Relaxed structures: Fe3CoPt4Ni4

In Fe3CoPt4Ni4, every Ni atom was replaced by Mn or Ag. Each began in the structure of Fe3CoPt4Ni4, and the atoms and the lattice relaxed within its symmetry.

Fe3CoPt4Ag4 (Pmm2), held on the lattice of Fe3CoPt4Ni4, spin-polarized, relaxed in PBE (VASP):
{"group": "Pmm2", "cell": {"a": 3.726, "b": 3.762, "c": 11.073}, "sites": [["Ag", "1b", 0, 0.5, 0.4981], ["Ag", "1b", 0, 0.5, 0.8433], ["Ag", "1c", 0.5, 0, 0.8428], ["Ag", "1d", 0.5, 0.5, 0.3296], ["Co", "1d", 0.5, 0.5, 0.0038], ["Fe", "1a", 0, 0, 0.0049], ["Fe", "1a", 0, 0, 0.3256], ["Fe", "1a", 0, 0, 0.6679], ["Pt", "1b", 0, 0.5, 0.1573], ["Pt", "1c", 0.5, 0, 0.1573], ["Pt", "1c", 0.5, 0, 0.4994], ["Pt", "1d", 0.5, 0.5, 0.6701]]}
